Relaxed structures: Nb2C

In Nb2C, every Nb atom was replaced by Ti, Zr or Hf. Each began in the structure of Nb2C, and the atoms and the lattice relaxed within its symmetry.

Nb2C (P-3m1), relaxed in r2SCAN+D3(BJ)-ATM:
{"group": "P-3m1", "cell": {"a": 3.125, "c": 4.97}, "sites": [["C", "1a", 0, 0, 0], ["Nb", "2d", "1/3", "2/3", 0.2509]]}

Ti2C (P-3m1), relaxed in r2SCAN:
{"group": "P-3m1", "cell": {"a": 3.059, "c": 4.915}, "sites": [["C", "1a", 0, 0, 0], ["Ti", "2d", "1/3", "2/3", 0.2359]]}

Ti2C (P-3m1), relaxed in r2SCAN+D3(BJ)-ATM:
{"group": "P-3m1", "cell": {"a": 3.049, "c": 4.89}, "sites": [["C", "1a", 0, 0, 0], ["Ti", "2d", "1/3", "2/3", 0.2373]]}

Ti2C (P-3m1), relaxed in HSE06:
{"group": "P-3m1", "cell": {"a": 3.041, "c": 4.903}, "sites": [["C", "1a", 0, 0, 0], ["Ti", "2d", "1/3", "2/3", 0.2347]]}

Zr2C (P-3m1), relaxed in r2SCAN+D3(BJ)-ATM:
{"group": "P-3m1", "cell": {"a": 3.321, "c": 5.427}, "sites": [["C", "1a", 0, 0, 0], ["Zr", "2d", "1/3", "2/3", 0.2336]]}

Zr2C (P-3m1), relaxed in HSE06:
{"group": "P-3m1", "cell": {"a": 3.317, "c": 5.449}, "sites": [["C", "1a", 0, 0, 0], ["Zr", "2d", "1/3", "2/3", 0.2304]]}

Hf2C (P-3m1), relaxed in r2SCAN:
{"group": "P-3m1", "cell": {"a": 3.28, "c": 5.302}, "sites": [["C", "1a", 0, 0, 0], ["Hf", "2d", "1/3", "2/3", 0.2374]]}

Hf2C (P-3m1), relaxed in r2SCAN+D3(BJ)-ATM:
{"group": "P-3m1", "cell": {"a": 3.272, "c": 5.286}, "sites": [["C", "1a", 0, 0, 0], ["Hf", "2d", "1/3", "2/3", 0.2382]]}

Hf2C (P-3m1), held on the lattice of Nb2C, relaxed in r2SCAN:
{"group": "P-3m1", "cell": {"a": 3.133, "c": 4.983}, "sites": [["C", "1a", 0, 0, 0], ["Hf", "2d", "1/3", "2/3", 0.2513]]}

Hf2C (P-3m1), held on the lattice of Nb2C, relaxed in PBEsol:
{"group": "P-3m1", "cell": {"a": 3.109, "c": 4.949}, "sites": [["C", "1a", 0, 0, 0], ["Hf", "2d", "1/3", "2/3", 0.2525]]}

Hf2C (P-3m1), held on the lattice of Nb2C, relaxed in r2SCAN+D3(BJ)-ATM:
{"group": "P-3m1", "cell": {"a": 3.125, "c": 4.969}, "sites": [["C", "1a", 0, 0, 0], ["Hf", "2d", "1/3", "2/3", 0.2519]]}

Hf2C (P-3m1), held on the lattice of Nb2C, relaxed in HSE06:
{"group": "P-3m1", "cell": {"a": 3.114, "c": 4.965}, "sites": [["C", "1a", 0, 0, 0], ["Hf", "2d", "1/3", "2/3", 0.2504]]}
